V2MoSi (Ama2)

The starting structure is a calculated one from the Open Quantum Materials Database.

r2SCAN: meta-GGA DFT, gave the structure
HSE06: hybrid DFT, relaxed for itself
PBEsol: plane-wave DFT, relaxed for itself
PET-MAD-S 1.6: machine-learned potential, relaxed for itself

Computing times, on virtual CPUs of a shared AMD EPYC server
Method | k-points | One run
r2SCAN | 8×8×8 | 91 s on 1 CPU
PBEsol | 8×8×8 | 56 s on 1 CPU
r2SCAN+SOC | 8×8×8 | 87 s on 2 CPUs
HSE06 | 7×7×7 | 71 s on 4 CPUs
HSEsol | 7×7×7 | 67 s on 4 CPUs
PET-MAD-S 1.6 | n/a | under 1 s on 1 CPU
PBEsol+DMFT (w2dynamics) | 8×8×8 | not given
One run is the wall time to compute the 8-atom cell from scratch, at fixed geometry with those k-points, plus any analysis of its bands, orbitals and charges, which differs between methods. DMFT's k-points and times are for primitive cells, which can have fewer atoms, and one run covers its bands and all the iterations of its loop.

HSE06 tends to make a metal's bands too wide and its moments too large, so a GGA is often nearer to measurement. The density of states is a broadened average over interpolated bands, and can be 20% or more from the value at the Fermi level itself. A review of the runs doubts the density of states, as the average over energy may be far from the value at the Fermi level itself, and can even change the other way.

The crystal is orthorhombic (Ama2). Its primitive cell in POSCAR format:
V2MoSi
1.0
4.7246 0 0
0 3.3601 3.3632
0 -3.3601 3.3632
Si V Mo
2 4 2
Direct
0.25 0.9917 0.5066
0.75 0.5066 0.9917
0 0.9999 0.9999
0.5 0.9999 0.9999
0.25 0.4956 0.7496
0.75 0.7496 0.4956
0.25 0.4982 0.247
0.75 0.247 0.4982

Property | r2SCAN | HSE06 | PBEsol | PET-MAD-S 1.6
Formation energy (eV/atom) | −0.523 | −0.570 | −0.537 | −0.507
Volume per atom (Å³) | 13.35 | 13.18 | 13.14 | 13.36
Bulk modulus (GPa) | n/a | n/a | 231 | 217
Density of states at E_F (states/eV per atom) | 0.70 | 0.32 | 0.75 | n/a
Shear modulus (GPa) | n/a | n/a | 130 | 123
Debye temperature from elasticity (K) | n/a | n/a | 599 | 584
Highest phonon at Γ (cm⁻¹) | n/a | n/a | 366 | 377

It has no band gap in r2SCAN, and the states at the Fermi level are mainly V d. It has none in HSE06 or HSEsol either. Dynamical mean-field theory (PBEsol+DMFT in w2dynamics; U = 3.2 eV and J = 0.53 eV on Mo d; U = 4.9 eV and J = 0.64 eV on V d) describes the paramagnet at 600 K. Such results depend on U and J. The paramagnet is a Fermi liquid. It has a mass enhancement of 1.2 and no large unscreened d moment.

At 0 K, r2SCAN finds no imaginary vibration in a supercell of 216 atoms.